Relaxed structures: RuCoAl

Films of RuCoAl with (100) faces were cut to different thicknesses. Each has the bulk's composition, and bare surfaces. The in-plane lattice was held at the bulk's, and all atoms relaxed.

The (100) surface of RuCoAl (I4mm), 4.3 Å film, spin-polarized, relaxed in PBEsol (VASP):
9
Lattice="9.0908 0 0 0 2.8558 0 0 0 15.8571" pbc="T T F"
Al 1.594 1.428 6.459
Co 7.594 1.428 6.648
Ru 4.464 1.428 6.656
Ru 0.049 0 7.929
Co 2.889 0 7.929
Al 6.121 0 7.929
Ru 4.464 1.428 9.201
Co 7.594 1.428 9.209
Al 1.594 1.428 9.398

The (100) surface of RuCoAl (I4mm), 5.7 Å film, spin-polarized, relaxed in PBEsol (VASP):
12
Lattice="9.0908 0 0 0 2.8558 0 0 0 17.2857" pbc="T T F"
Al 1.535 1.428 6.577
Ru 4.022 1.428 6.607
Co 8.156 1.428 6.673
Al 6.157 0 7.079
Ru 0.163 0 8.329
Co 2.694 0 8.321
Ru 4.708 1.428 8.957
Co 7.24 1.428 8.964
Al 1.612 1.428 10.207
Co 3.61 0 10.613
Al 6.081 0 10.708
Ru 8.567 0 10.679

The (100) surface of RuCoAl (I4mm), 7.1 Å film, spin-polarized, relaxed in PBEsol (VASP):
15
Lattice="9.0908 0 0 0 2.8558 0 0 0 18.7143" pbc="T T F"
Al 1.806 1.428 6.471
Co 7.416 1.428 6.553
Ru 4.472 1.428 6.743
Ru 0.011 0 7.574
Al 6.183 0 7.97
Co 2.893 0 8.124
Al 1.264 1.428 9.357
Ru 4.491 1.428 9.357
Co 7.773 1.428 9.357
Co 2.893 0 10.59
Al 6.183 0 10.744
Ru 0.011 0 11.14
Ru 4.472 1.428 11.971
Al 1.806 1.428 12.244
Co 7.416 1.428 12.161
